Relaxed structures: InGaPAs

One point defect at a time was put into InGaPAs: P vacancy (site 2 of 4); Ga vacancy (site 4 of 4); As vacancy (site 2 of 4). The perfect cell has 48 atoms. Its lattice was held, and the atoms relaxed.

InGaPAs (R3m), relaxed in r2SCAN:
{"group": "R3m", "cell": {"a": 4.087, "c": 80.512}, "sites": [["As", "3a", 0, 0, 0.2493], ["As", "3a", 0, 0, 0.3732], ["As", "3a", 0, 0, 0.628], ["As", "3a", 0, 0, 0.7466], ["Ga", "3a", 0, 0, 0.219], ["Ga", "3a", 0, 0, 0.3427], ["Ga", "3a", 0, 0, 0.7163], ["Ga", "3a", 0, 0, 0.9712], ["In", "3a", 0, 0, 0.0926], ["In", "3a", 0, 0, 0.4688], ["In", "3a", 0, 0, 0.5953], ["In", "3a", 0, 0, 0.845], ["P", "3a", 0, 0, 0.0006], ["P", "3a", 0, 0, 0.1242], ["P", "3a", 0, 0, 0.5004], ["P", "3a", 0, 0, 0.8769]]}

InGaPAs (R3m), relaxed in PBEsol:
{"group": "R3m", "cell": {"a": 4.075, "c": 80.227}, "sites": [["As", "3a", 0, 0, 0.2492], ["As", "3a", 0, 0, 0.3733], ["As", "3a", 0, 0, 0.628], ["As", "3a", 0, 0, 0.7467], ["Ga", "3a", 0, 0, 0.2188], ["Ga", "3a", 0, 0, 0.3427], ["Ga", "3a", 0, 0, 0.7163], ["Ga", "3a", 0, 0, 0.9711], ["In", "3a", 0, 0, 0.0928], ["In", "3a", 0, 0, 0.4688], ["In", "3a", 0, 0, 0.5952], ["In", "3a", 0, 0, 0.845], ["P", "3a", 0, 0, 0.0006], ["P", "3a", 0, 0, 0.1243], ["P", "3a", 0, 0, 0.5004], ["P", "3a", 0, 0, 0.8768]]}

A neutral P vacancy (site 2 of 4) in InGaPAs (R3m), 48-atom cell, spin-polarized, relaxed in r2SCAN:
47
Lattice="0 -7.0797 0 -6.1312 -3.5398 0 2.0437 -1.1799 -26.8374" pbc="T T T"
P -2.066 -8.245 -26.753
P -0.024 -4.708 -26.753
P 2.017 -8.244 -26.734
Ga -4.11 -9.413 -26.013
Ga -2.068 -5.886 -26.017
Ga -0.035 -2.354 -26.013
As -4.124 -9.387 -23.534
As -2.069 -5.885 -23.539
As -0.064 -2.354 -23.534
Ga -0.006 -7.076 -22.756
Ga -4.13 -7.004 -22.71
Ga -2.13 -3.54 -22.71
As 0.018 -7.09 -20.309
As -4.154 -6.915 -20.238
As -2.219 -3.564 -20.238
In -2.1 -8.215 -19.391
In -0.067 -4.693 -19.391
In -4.212 -4.648 -18.843
P -1.976 -8.251 -16.856
P 0.026 -4.783 -16.856
In -4.002 -9.684 -16.162
In 0.254 -2.312 -16.162
In -2.183 -5.819 -16.009
P -4.031 -9.506 -13.561
P 0.086 -2.376 -13.561
P -2.003 -5.923 -13.451
In -4.049 -7.131 -12.593
In 0.072 -7.121 -12.583
In -1.98 -3.548 -12.593
P -4.057 -7.113 -10.005
P 0.033 -7.099 -9.999
P -1.999 -3.549 -10.005
Ga -2.012 -8.279 -9.269
Ga -4.052 -4.74 -9.288
Ga 0.032 -4.738 -9.269
As -2.028 -8.268 -6.806
As -4.068 -4.731 -6.82
As 0.015 -4.729 -6.806
In -4.074 -9.452 -5.771
In -2.03 -5.908 -5.766
In 0.017 -2.365 -5.771
As -4.099 -9.436 -3.111
As -2.053 -5.894 -3.11
As -0.009 -2.352 -3.111
Ga -4.1 -7.073 -2.298
Ga -0.013 -7.072 -2.285
Ga -2.056 -3.533 -2.298

A neutral P vacancy (site 2 of 4) in InGaPAs (R3m), 48-atom cell, spin-polarized, relaxed in PBEsol:
47
Lattice="0 -7.0578 0 -6.1122 -3.5289 0 2.0374 -1.1763 -26.7422" pbc="T T T"
P -2.039 -8.233 -26.652
P -0.002 -4.704 -26.652
P -4.078 -4.703 -26.625
Ga -4.076 -9.397 -25.915
Ga -2.03 -5.886 -25.915
Ga -0.012 -2.358 -25.915
As -4.078 -9.373 -23.434
As -2.012 -5.896 -23.435
As -0.034 -2.369 -23.434
Ga 0.049 -7.086 -22.626
Ga -4.079 -6.994 -22.619
Ga -2.094 -3.557 -22.619
As 0.138 -7.137 -20.16
As -4.083 -6.887 -20.149
As -2.19 -3.608 -20.149
In -2.042 -8.227 -19.342
In -0.008 -4.704 -19.342
In -4.089 -4.697 -18.608
P -2.025 -8.226 -16.814
P 0 -4.72 -16.814
In -4.058 -9.615 -16.081
In -2.214 -5.78 -16.058
In 0.186 -2.264 -16.081
P -4.07 -9.445 -13.506
P -2.06 -5.868 -13.49
P 0.033 -2.34 -13.506
In -4.073 -7.071 -12.561
In 0.001 -7.058 -12.563
In -2.025 -3.524 -12.561
P -4.073 -7.071 -9.985
P -0.006 -7.054 -9.986
P -2.025 -3.524 -9.985
Ga -2.035 -8.235 -9.259
Ga -4.072 -4.707 -9.282
Ga 0.002 -4.707 -9.259
As -2.037 -8.235 -6.796
As -4.072 -4.707 -6.813
As 0.001 -4.705 -6.796
In -4.075 -9.416 -5.755
In -2.037 -5.881 -5.754
In 0.005 -2.349 -5.755
As -4.078 -9.412 -3.103
As -2.037 -5.882 -3.103
As 0 -2.349 -3.103
Ga -4.076 -7.057 -2.291
Ga -0.001 -7.057 -2.272
Ga -2.038 -3.528 -2.291

A neutral Ga vacancy (site 4 of 4) in InGaPAs (R3m), 48-atom cell, spin-polarized, relaxed in r2SCAN:
47
Lattice="0 -7.0797 0 -6.1312 -3.5398 0 2.0437 -1.1799 -26.8374" pbc="T T T"
P -2.043 -8.26 -26.781
Ga -4.092 -9.442 -26.16
Ga -2.043 -5.895 -26.16
Ga 0.005 -2.363 -26.159
As -4.084 -9.437 -23.673
As -2.044 -5.904 -23.673
As -0.004 -2.358 -23.672
Ga -4.087 -7.08 -22.887
Ga -0.001 -7.08 -22.887
Ga -2.044 -3.539 -22.887
As -4.089 -7.079 -20.431
As 0.001 -7.079 -20.432
As -2.044 -3.541 -20.432
In -2.044 -8.26 -19.394
In -4.088 -4.72 -19.391
In 0 -4.72 -19.391
P -2.043 -8.26 -16.849
P -4.087 -4.719 -16.847
P 0 -4.72 -16.847
In -4.087 -9.439 -15.928
In -2.044 -5.9 -15.928
In 0 -2.36 -15.928
P -4.087 -9.439 -13.381
P -2.044 -5.9 -13.381
P 0.001 -2.36 -13.381
In -4.087 -7.08 -12.456
In 0 -7.08 -12.461
In -2.044 -3.54 -12.461
P -4.088 -7.079 -9.893
P 0 -7.08 -9.899
P -2.044 -3.54 -9.899
Ga -2.041 -8.261 -9.178
Ga -4.088 -4.716 -9.178
Ga -0.004 -4.722 -9.178
As -2.053 -8.254 -6.733
As -4.087 -4.73 -6.733
As 0.009 -4.715 -6.733
In -4.087 -9.445 -5.634
In -2.039 -5.897 -5.634
In -0.005 -2.357 -5.635
As -4.088 -9.305 -3.035
As -2.161 -5.967 -3.035
As 0.117 -2.427 -3.036
Ga 0 -7.08 -2.392
Ga -2.044 -3.54 -2.392
P -2.043 -3.54 -0.004
P 0 0 -0.004

A neutral Ga vacancy (site 4 of 4) in InGaPAs (R3m), 48-atom cell, spin-polarized, relaxed in PBEsol (doubtful):
47
Lattice="0 -7.0578 0 -6.1122 -3.5289 0 2.0374 -1.1763 -26.7422" pbc="T T T"
P -4.074 -4.706 -26.739
P 0.001 -4.706 -26.739
Ga -4.03 -9.385 -26.126
Ga -2.037 -5.933 -26.126
Ga -0.043 -2.328 -26.125
As -4.065 -9.405 -23.631
As -2.037 -5.893 -23.631
As -0.009 -2.348 -23.631
Ga -4.075 -7.058 -22.842
Ga 0.002 -7.058 -22.843
Ga -2.037 -3.531 -22.843
As -4.077 -7.057 -20.378
As 0.003 -7.056 -20.379
As -2.037 -3.533 -20.379
In -2.036 -8.235 -19.327
In -4.074 -4.705 -19.319
In 0 -4.705 -19.319
P -2.037 -8.234 -16.787
P -4.075 -4.705 -16.782
P -0.001 -4.705 -16.782
In -4.074 -9.409 -15.862
In -2.038 -5.883 -15.862
In 0 -2.352 -15.862
P -4.075 -9.408 -13.319
P -2.039 -5.882 -13.319
P 0.001 -2.353 -13.319
In -4.075 -7.058 -12.391
In 0 -7.058 -12.4
In -2.038 -3.529 -12.4
P -4.076 -7.057 -9.832
P -0.001 -7.057 -9.843
P -2.038 -3.529 -9.843
Ga -2.033 -8.237 -9.125
Ga -4.075 -4.698 -9.124
Ga -0.006 -4.708 -9.124
As -2.046 -8.229 -6.675
As -4.076 -4.713 -6.674
As 0.006 -4.7 -6.674
In -4.076 -9.411 -5.568
In -2.037 -5.881 -5.568
In -0.002 -2.351 -5.566
As -4.075 -9.211 -2.964
As -2.21 -5.981 -2.964
As 0.173 -2.452 -2.964
Ga 0 -7.058 -2.377
Ga -2.037 -3.529 -2.377
P -4.074 -7.058 -0.2

A neutral As vacancy (site 2 of 4) in InGaPAs (R3m), 48-atom cell, spin-polarized, relaxed in r2SCAN:
47
Lattice="0 -7.0797 0 -6.1312 -3.5398 0 2.0437 -1.1799 -26.8374" pbc="T T T"
P -2.045 -8.259 -26.744
P -4.087 -4.722 -26.744
P 0.002 -4.719 -26.744
Ga -4.087 -9.442 -26.055
Ga -2.042 -5.899 -26.055
Ga -0.001 -2.359 -26.055
As -4.087 -9.478 -23.557
As -2.01 -5.881 -23.557
As -0.032 -2.342 -23.557
Ga -4.086 -7.08 -23.132
Ga 0.001 -7.08 -22.678
Ga -2.043 -3.54 -22.678
As -0.001 -7.08 -20.256
As -2.044 -3.539 -20.256
In -2.42 -8.042 -19.469
In -4.088 -5.152 -19.469
In 0.374 -4.503 -19.469
P -2.055 -8.253 -16.908
P -4.088 -4.731 -16.908
P 0.01 -4.713 -16.908
In -4.088 -9.432 -15.986
In -2.05 -5.903 -15.986
In 0.005 -2.363 -15.986
P -4.088 -9.448 -13.423
P -2.037 -5.895 -13.423
P -0.008 -2.355 -13.422
In -4.088 -7.079 -12.523
In -0.001 -7.079 -12.503
In -2.044 -3.54 -12.503
P -4.087 -7.08 -9.939
P 0 -7.079 -9.927
P -2.044 -3.54 -9.927
Ga -2.045 -8.259 -9.226
Ga -4.088 -4.722 -9.226
Ga 0.001 -4.719 -9.226
As -2.044 -8.26 -6.764
As -4.087 -4.721 -6.764
As 0.001 -4.719 -6.764
In -4.087 -9.44 -5.743
In -2.043 -5.9 -5.743
In 0 -2.36 -5.741
As -4.087 -9.44 -3.09
As -2.043 -5.9 -3.09
As 0 -2.36 -3.086
Ga -4.086 -7.081 -2.293
Ga 0 -7.078 -2.293
Ga -2.045 -3.541 -2.293

A neutral As vacancy (site 2 of 4) in InGaPAs (R3m), 48-atom cell, spin-polarized, relaxed in PBEsol:
47
Lattice="0 -7.0578 0 -6.1122 -3.5289 0 2.0374 -1.1763 -26.7422" pbc="T T T"
P -2.037 -8.234 -26.637
P -4.075 -4.704 -26.637
P -0.001 -4.706 -26.637
Ga -4.075 -9.405 -25.952
Ga -2.042 -5.884 -25.952
Ga 0.004 -2.355 -25.952
As -4.074 -9.448 -23.458
As -2.005 -5.863 -23.458
As -0.031 -2.335 -23.458
Ga -4.074 -7.058 -22.965
Ga 0.001 -7.058 -22.589
Ga -2.037 -3.529 -22.589
As 0 -7.058 -20.167
As -2.037 -3.529 -20.167
In -2.426 -8.01 -19.414
In -4.075 -5.153 -19.413
In 0.388 -4.481 -19.413
P -2.048 -8.228 -16.863
P -4.075 -4.717 -16.863
P 0.011 -4.699 -16.863
In -4.075 -9.402 -15.941
In -2.045 -5.886 -15.941
In 0.007 -2.357 -15.941
P -4.075 -9.42 -13.388
P -2.029 -5.877 -13.388
P -0.008 -2.348 -13.387
In -4.075 -7.058 -12.491
In 0 -7.058 -12.468
In -2.037 -3.529 -12.468
P -4.074 -7.058 -9.917
P 0 -7.057 -9.903
P -2.038 -3.529 -9.903
Ga -2.039 -8.233 -9.207
Ga -4.075 -4.707 -9.207
Ga 0.002 -4.704 -9.207
As -2.038 -8.234 -6.747
As -4.076 -4.707 -6.747
As 0.001 -4.704 -6.747
In -4.075 -9.411 -5.722
In -2.037 -5.881 -5.722
In -0.001 -2.352 -5.717
As -4.075 -9.41 -3.078
As -2.038 -5.881 -3.078
As -0.001 -2.352 -3.07
Ga -4.073 -7.059 -2.278
Ga 0 -7.054 -2.277
Ga -2.041 -3.53 -2.277
